Sm2V12AlSi11 (P-6m2)

The starting structure is that of Sc2Mn12GaGe11 (P-6m2), with Sc replaced by Sm, Mn replaced by V, Ga replaced by Al, and Ge replaced by Si.

VASP relaxed the atoms and the lattice in PBE, with PBE PAW potentials (Al, Si, V_pv, Sm_3), a 520 eV cutoff, Gaussian smearing of 0.1 eV and 6×6×2 k-points along the computed cell's own vectors. The spins are collinear and spin–orbit coupling is left out, so no moment has an orbital part. An atom's moment is the part within a sphere round it, so the atoms' moments needn't add up to the cell's.

Computing times, on virtual CPUs of a shared Intel Xeon server
Method | k-points | Work | Runs | Total CPU time
PBE (VASP) | 6×6×2 | 1 cell of 26 atoms, relaxed | 4 | 6.1 h
A total includes any relaxation, mostly from another method's geometry, and further runs for band edges, spin states, other properties or references, whose cells and meshes can differ.

The 4f electrons of Sm are frozen in the core, as in Sm³⁺, so no computed moment includes theirs. By Hund's rules the free ion has 0.71 μB, from spin and orbit together, and a crystal's field can lower that. The PBE formation energy is against the pure elements, each relaxed by the same method, and has no fitted corrections. In a test on known compounds, such values lay typically 0.05 eV per atom from measured enthalpies, and over 0.18 in one case of ten. It doesn't show whether the crystal is stable against other compounds.

Net spin moment of the 26-atom cell, without the 4f electrons of Sm: PBE gives 0.00 μB
Formation energy: PBE gives −0.448 eV/atom
Volume: PBE gives 14.99 Å³ per atom

In PBE the state given has no atom with a moment of 0.1 μB or more, and no gap or one of under 0.1 eV. Its spins started with sizes of 2.5 μB on V. The crystal was first relaxed from a start with parallel spins, and two other patterns of signs were then tried at that geometry. Both ended with much the same moments as the first. An order that wasn't tried may lie lower. The relaxation kept the symmetry of the atoms and their starting spins. Any distortions of under 0.02 Å were then averaged out.

The crystal is hexagonal (P-6m2). Its 26-atom cell in POSCAR format:
Sm2V12AlSi11
1.0
5.182 0 0
-2.591 4.4878 0
0 0 16.7594
Al Si V Sm
1 11 12 2
Direct
0 0 0.5
0 0 0.2476
0 0 0.7524
0.3333 0.6667 0.7524
0.3333 0.6667 0.2476
0.6667 0.3333 0.5755
0.6667 0.3333 0.0736
0.6667 0.3333 0.4245
0.6667 0.3333 0.9264
0 0 0
0.3333 0.6667 0.5
0.3333 0.6667 0
0.1674 0.3348 0.6277
0.1666 0.3333 0.1224
0.6652 0.8326 0.6277
0.6667 0.8334 0.1224
0.1674 0.8326 0.6277
0.1666 0.8334 0.1224
0.1674 0.3348 0.3723
0.1666 0.3333 0.8776
0.6652 0.8326 0.3723
0.6667 0.8334 0.8776
0.1674 0.8326 0.3723
0.1666 0.8334 0.8776
0.6667 0.3333 0.7519
0.6667 0.3333 0.2481

Spin moments in μB, without the 4f electrons of Sm, in the same order of atoms:
PBE: 0.00 0.00 0.00 0.00 0.00 0.00 0.00 0.00 0.00 0.00 0.00 0.00 0.00 0.00 0.00 0.00 0.00 0.00 0.00 0.00 0.00 0.00 0.00 0.00 0.00 0.00